Crystal record: In5Al2N7 (C2)

The starting structure is that of InN (F-43m), with 2/7 of the In replaced by Al in one ordered arrangement.

Structure relaxed by PBEsol in the program VASP. Also run on that structure: the hybrid PBE0@PBE (GPAW). Relaxed separately: the machine-learned potential PET-OMat-S.

Computing times, on virtual CPUs of a shared server
Method | k-points | One run
PBEsol (VASP) | 6×6×4 | not given
r2SCAN (VASP) | 6×6×4 | not given
PBE0@PBE (GPAW) | 4×4×2 | 5.4 min on 8 CPUs
PET-OMat-S | n/a | under 1 s on 1 CPU
One run is the wall time to compute the 14-atom cell from scratch, at fixed geometry with those k-points, plus any analysis of its bands, orbitals and charges, which differs between methods.

The crystal is monoclinic (C2). Its primitive cell in extended XYZ format, in Å:
14
Lattice="-2.4005 -5.3815 0 2.4005 -5.3815 0 0 1.026 7.5058" pbc="T T T"
N -2.234 -5.382 0
N 0.01 -2.188 6.272
N 0.309 -5.581 5.285
N 0.193 -8.469 4.174
N 0.193 -1.268 3.332
N 0.309 -4.156 2.221
N 0.01 -7.549 1.234
Al -1.026 -1.687 4.76
Al -1.026 -8.05 2.746
In -1.032 -4.869 3.753
In 1.374 -5.945 1.686
In -1.028 -3.716 0.583
In -1.028 -6.021 6.923
In 1.374 -3.792 5.82

Band gap (eV): PBEsol gives 0.54, PBE0@PBE gives 2.14
Formation energy (eV/atom): PBEsol gives −0.417, PET-OMat-S gives −0.357
Volume per atom (Å³): PBEsol gives 13.85, PET-OMat-S gives 14.30
Bulk modulus (GPa): PET-OMat-S gives 137
Harmonic-mean electron mass (m_e): PBEsol gives 0.078
Harmonic-mean hole mass (m_e): PBEsol gives 0.22

In PBEsol the gap is direct; the valence edge is mainly N p; the conduction edge is mainly N s and In s. The tight-binding model GFN1-xTB disagrees on the bulk modulus, giving 81 GPa.

At 0 K, PET-OMat-S finds no imaginary vibration in a supercell of 56 atoms.